Relaxed structures: Ag2CdSiSeTe3

The Se and Te atoms of Ag2CdSiSeTe3 were arranged in different patterns on the sites that they share. All patterns used one cell of 16 atoms with 8 of these sites, and the atoms and the lattice relaxed.

Ag2CdSiSeTe3 (Cm), Cm order with 50% unlike pairs, relaxed in HSE06 (VASP):
{"group": "Cm", "cell": {"a": 8.696, "b": 8.81, "c": 7.604, "beta": 124.12}, "sites": [["Ag", "4b", 0.4969, 0.2633, 0.9996], ["Cd", "2a", 0.4913, 0, 0.4835], ["Se", "2a", 0.1093, 0, 0.2622], ["Si", "2a", 0.0038, 0, 0.4796], ["Te", "2a", 0.1521, 0.5, 0.2383], ["Te", "4b", 0.1141, 0.2261, 0.7253]]}

Ag2CdSiSeTe3 (Cm), Cm order with 50% unlike pairs, relaxed in PBEsol (VASP):
{"group": "Cm", "cell": {"a": 8.657, "b": 8.759, "c": 7.454, "beta": 124.68}, "sites": [["Ag", "4b", 0.4929, 0.264, 0.0006], ["Cd", "2a", 0.4959, 0, 0.4827], ["Se", "2a", 0.1129, 0, 0.2561], ["Si", "2a", 0.0065, 0, 0.4794], ["Te", "2a", 0.1485, 0.5, 0.2292], ["Te", "4b", 0.1145, 0.2285, 0.7323]]}

Ag2CdSiSeTe3 (Cm), Cm order with 50% unlike pairs, relaxed in r2SCAN (VASP):
{"group": "Cm", "cell": {"a": 8.711, "b": 8.817, "c": 7.564, "beta": 124.35}, "sites": [["Ag", "4b", 0.4939, 0.2643, 0], ["Cd", "2a", 0.4949, 0, 0.483], ["Se", "2a", 0.112, 0, 0.2616], ["Si", "2a", 0.0054, 0, 0.4793], ["Te", "2a", 0.1514, 0.5, 0.2335], ["Te", "4b", 0.1134, 0.2267, 0.7279]]}

Ag2CdSiSeTe3 (P1), P1 order with 42% unlike pairs, relaxed in HSE06 (VASP):
16
Lattice="-0.0098 -4.3466 -6.2894 -0.0106 4.3921 -6.3224 8.7566 -0.0008 -0.0773" pbc="T T T"
Te 8.529 0.054 -11.103
Se 4.593 0.064 -10.938
Si 6.474 0.052 -9.608
Cd 2.234 -0.015 -9.502
Se 2.249 -2.408 -8.137
Te 6.544 -1.949 -8.058
Te 6.539 2.043 -8.07
Te 2.25 2.462 -8.008
Ag 0.141 -2.206 -6.509
Ag 4.321 -2.304 -6.394
Ag 0.026 2.2 -6.399
Ag 4.429 2.331 -6.282
Te 0.231 -0.013 -4.765
Te 4.148 0 -4.823
Cd 6.574 0.014 -3.334
Si 2.21 0.083 -3.213

Ag2CdSiSeTe3 (P1), P1 order with 42% unlike pairs, relaxed in PBEsol (VASP):
16
Lattice="-0.0073 -4.3227 -6.1222 -0.0054 4.3732 -6.1579 8.7105 0.0019 -0.0805" pbc="T T T"
Te 8.499 0.057 -10.866
Se 4.523 0.073 -10.691
Si 6.43 0.066 -9.366
Cd 2.2 -0.002 -9.241
Se 2.25 -2.361 -7.872
Te 6.514 -1.945 -7.805
Te 6.541 2.071 -7.829
Te 2.281 2.442 -7.753
Ag 0.153 -2.208 -6.351
Ag 4.308 -2.31 -6.224
Ag 0.073 2.175 -6.23
Ag 4.461 2.323 -6.105
Te 4.123 -0.003 -4.756
Te 0.19 -0.031 -4.678
Cd 6.509 0.033 -3.259
Si 2.183 0.092 -3.127

Ag2CdSiSeTe3 (P1), P1 order with 42% unlike pairs, relaxed in r2SCAN (VASP):
16
Lattice="-0.0069 -4.3479 -6.239 -0.0088 4.3988 -6.2755 8.7669 -0.0019 -0.0801" pbc="T T T"
Te 8.541 0.059 -11.038
Se 4.584 0.067 -10.856
Si 6.477 0.06 -9.534
Cd 2.222 0 -9.418
Se 2.264 -2.398 -8.066
Te 6.557 -1.952 -7.978
Te 6.56 2.063 -7.998
Te 2.269 2.473 -7.926
Ag 0.158 -2.215 -6.47
Ag 4.333 -2.331 -6.343
Ag 0.044 2.2 -6.348
Ag 4.46 2.338 -6.226
Te 4.148 -0.006 -4.818
Te 0.217 -0.021 -4.747
Cd 6.567 0.023 -3.32
Si 2.207 0.088 -3.194

Ag2CdSiSeTe3 (Aem2), Cm order with 42% unlike pairs, relaxed in PBEsol (VASP):
{"group": "Aem2", "cell": {"a": 8.661, "b": 8.768, "c": 12.258}, "sites": [["Ag", "4a", 0, 0, 0.2372], ["Ag", "4b", 0.5, 0, 0.2632], ["Cd", "4c", 0.2434, 0.25, 0.0085], ["Se", "4c", 0.0253, 0.25, 0.6244], ["Si", "4c", 0.2391, 0.25, 0.5103], ["Te", "4c", 0.4767, 0.25, 0.6324], ["Te", "8d", 0.2394, 0.0215, 0.3837]]}

Ag2CdSiSeTe3 (Aem2), Cm order with 42% unlike pairs, relaxed in r2SCAN (VASP):
{"group": "Aem2", "cell": {"a": 8.721, "b": 8.832, "c": 12.469}, "sites": [["Ag", "4a", 0, 0, 0.238], ["Ag", "4b", 0.5, 0, 0.2628], ["Cd", "4c", 0.244, 0.25, 0.0083], ["Se", "4c", 0.0272, 0.25, 0.6218], ["Si", "4c", 0.2386, 0.25, 0.5103], ["Te", "4c", 0.4743, 0.25, 0.6304], ["Te", "8d", 0.2399, 0.0233, 0.3859]]}
